Crystal record: InAlSTe (C2)

InAlSTe was derived from InGaSTe (C2; itself made from InTe by substitution) by replacing Ga by Al.

The geometry is from PBE (VASP, 450 eV cutoff) under symmetry constraints. Values from the machine-learned potential PET-OMAD-S and revTPSS (VASP) follow a separate relaxation.

Computing times, on virtual CPUs of a shared server
Method | k-points | One run
PBE (VASP) | 4×4×5 | 98 s on 1 CPU
revTPSS (VASP) | 4×4×5 | 3.3 min on 2 CPUs
PET-OMAD-S | n/a | under 1 s on 1 CPU
One run is the wall time to compute the 8-atom cell from scratch, at fixed geometry with those k-points, plus any analysis of its bands, orbitals and charges, which differs between methods.

A machine-learned potential finds that this structure, once disturbed, distorts and gains at least 10 meV per atom. Spin-orbit coupling is left out of the properties listed below, though the crystal holds Te. The formation energy's elemental references include the S8 molecule.

The crystal is monoclinic (C2). Its primitive cell in JSON:
{"lattice_angstrom": [[5.3803, -4.2894, 0.3063], [5.3803, 4.2894, 0.3063], [-4.1168, 0.0, 4.9608]], "species": ["S", "S", "Al", "Al", "In", "In", "Te", "Te"], "fractional": [[0.4601, 0.8094, 0.3461], [0.1906, 0.5399, 0.6539], [0.1041, 0.8959, 0.0], [0.4891, 0.5109, 0.0], [0.9549, 0.0451, 0.5], [0.4737, 0.5263, 0.5], [0.8436, 0.5161, 0.9413], [0.4839, 0.1564, 0.0587]]}

Band gap (eV): PBE gives 0.54, revTPSS gives 0.20
Formation energy (eV/atom): PBE gives −0.369, PET-OMAD-S gives −0.353, revTPSS gives −0.351
Volume per atom (Å³): PBE gives 29.97, PET-OMAD-S gives 26.74, revTPSS gives 27.15
Harmonic-mean electron mass (m_e): PBE gives 0.448

In PBE the gap is indirect; the conduction edge is mainly In p and Al p.

At 0 K, PBE finds it unstable, with imaginary vibration at the zone centre (down to 54i cm⁻¹).